Relaxed structures: PbCdSeTe

Superlattices of PbCdSeTe and PbCdSeS were built with (11-20) interfaces. Each has n planes of Te and then n of S, and n was varied. Indices refer to the conventional cell of the ordered crystal (R3m). Each stands free: its atoms and lattice relaxed, so the two kinds of layer share one in-plane lattice. The two pure crystals are given unstrained, in the same structure.

PbCdSeTe (R3m), relaxed in PBEsol (CP2K):
{"group": "R3m", "cell": {"a": 4.325, "c": 21.088}, "sites": [["Cd", "3a", 0, 0, 0.2557], ["Pb", "3a", 0, 0, 0.7446], ["Se", "3a", 0, 0, 0.9909], ["Te", "3a", 0, 0, 0.5087]]}

Pb2Cd2Se2TeS (Pm), 1 + 1 superlattice, relaxed in LDA (VASP):
{"group": "Pm", "cell": {"a": 7.181, "b": 4.153, "c": 7.196, "beta": 109.25}, "sites": [["Cd", "1a", 0.7497, 0, 0.2795], ["Cd", "1b", 0.7273, 0.5, 0.7153], ["Pb", "1a", 0.2419, 0, 0.7473], ["Pb", "1b", 0.2399, 0.5, 0.2454], ["S", "1a", 0.5301, 0, 0.5107], ["Se", "1a", 0.9919, 0, 0.9938], ["Se", "1b", 0.9771, 0.5, 0.4971], ["Te", "1b", 0.5422, 0.5, 0.0109]]}

Pb2Cd2Se2TeS (Pm), 1 + 1 superlattice, relaxed in PBEsol (CP2K):
{"group": "Pm", "cell": {"a": 7.329, "b": 4.237, "c": 7.331, "beta": 108.73}, "sites": [["Cd", "1a", 0.7512, 0, 0.282], ["Cd", "1b", 0.7169, 0.5, 0.7046], ["Pb", "1a", 0.2421, 0, 0.751], ["Pb", "1b", 0.2359, 0.5, 0.2413], ["S", "1a", 0.534, 0, 0.5105], ["Se", "1a", 0.9934, 0, 0.9975], ["Se", "1b", 0.9768, 0.5, 0.5002], ["Te", "1b", 0.5497, 0.5, 0.013]]}

Pb2Cd2Se2TeS (Pc), 2 + 2 superlattice, relaxed in LDA (VASP):
{"group": "Pc", "cell": {"a": 7.166, "b": 8.33, "c": 7.194, "beta": 109.42}, "sites": [["Cd", "2a", 0.7292, 0.3938, 0.7572], ["Cd", "2a", 0.7481, 0.1518, 0.2325], ["Pb", "2a", 0.2325, 0.1293, 0.7503], ["Pb", "2a", 0.2506, 0.3795, 0.2416], ["S", "2a", 0.5273, 0.3795, 0.0088], ["Se", "2a", 0.9797, 0.3802, 0.4857], ["Se", "2a", 0.9907, 0.128, 0.0068], ["Te", "2a", 0.5419, 0.125, 0.5171]]}

Pb2Cd2Se2TeS (Pc), 2 + 2 superlattice, relaxed in PBEsol (CP2K):
{"group": "Pc", "cell": {"a": 7.351, "b": 8.464, "c": 7.365, "beta": 109.83}, "sites": [["Cd", "2a", 0.7211, 0.3977, 0.7635], ["Cd", "2a", 0.7463, 0.1528, 0.2302], ["Pb", "2a", 0.2317, 0.1273, 0.7496], ["Pb", "2a", 0.2463, 0.3781, 0.2416], ["S", "2a", 0.5327, 0.3802, 0.0117], ["Se", "2a", 0.983, 0.3791, 0.4783], ["Se", "2a", 0.9903, 0.1272, 0.0053], ["Te", "2a", 0.5486, 0.1272, 0.5198]]}

PbCdSeS (R3m), relaxed in LDA (VASP):
{"group": "R3m", "cell": {"a": 4.039, "c": 19.741}, "sites": [["Cd", "3a", 0, 0, 0.7542], ["Pb", "3a", 0, 0, 0.2473], ["S", "3a", 0, 0, 0.4903], ["Se", "3a", 0, 0, 0.0082]]}

PbCdSeS (R3m), relaxed in PBEsol (CP2K):
{"group": "R3m", "cell": {"a": 4.11, "c": 20.112}, "sites": [["Cd", "3a", 0, 0, 0.2455], ["Pb", "3a", 0, 0, 0.7525], ["S", "3a", 0, 0, 0.5109], ["Se", "3a", 0, 0, 0.9912]]}
